Computed properties of HfWV2O8 (P2)

HfWV2O8 was built from HfTiV2O8 (P2; itself made from TiO2 by substitution) by replacing Ti by W.

Method
The DFT code relaxed the cell in PBE, with the DFT code's soft PAW datasets, plane waves to 420 eV, Gaussian smearing of 0.1 eV. That geometry also served for r2SCAN. A copy was also relaxed with the machine-learned potential PET-OMat-S.

Computing times, on virtual CPUs of a shared Intel Xeon (Granite Rapids) server
Method | k-points | One run
PBE | 7×6×7 | 94 s on 12 CPUs
r2SCAN | 7×6×7 | 3.6 min on 6 CPUs
HSE03 | 4×3×4 | 5.7 min on 8 CPUs
PET-OMat-S | n/a | under 1 s on 1 CPU
One run is the wall time to compute the 12-atom cell from scratch, at fixed geometry with those k-points, plus any analysis of its bands, orbitals and charges, which differs between methods.

The density of states is a broadened average over interpolated bands, and can be 20% or more from the value at the Fermi level itself. PBE often misses the gap of magnetic compounds like this one. Bulk HfWV2O8 was computed with parallel spins. At its relaxed geometry under PBE, the lower of two antiparallel starts ends within 15 meV per magnetic atom, so the true order is left open.

Structure
The crystal is monoclinic, P2 (No. 3), with a = 5.520 Å, b = 5.512 Å, c = 5.649 Å, β = 119.0°. Its sites are O 2e (0.277, 0.756, 0.068), 2e (0.196, 0.006, 0.398), 2e (0.797, 0.245, 0.080), 2e (0.294, 0.490, 0.598); W 1a (0, 0.007, 0); V 1c (1/2, 0.497, 0), 1b (0, 0.264, 1/2); Hf 1d (1/2, 0.738, 1/2).

Stability
At 0 K, PET-OMat-S finds no imaginary vibration at the zone centre.

Properties
Formation energy (eV/atom): PBE gives −2.462
Spin moment per atom (μB): PBE gives 0.33, r2SCAN gives 0.33
Volume per atom (Å³): PBE gives 12.53, PET-OMat-S gives 12.96
Bulk modulus (GPa): PET-OMat-S gives 152
Density of states within 0.4 eV of E_F (states/eV per atom): PBE gives 0.54, r2SCAN gives 0.36

It has no band gap in PBE, and the states at the Fermi level are mainly V d.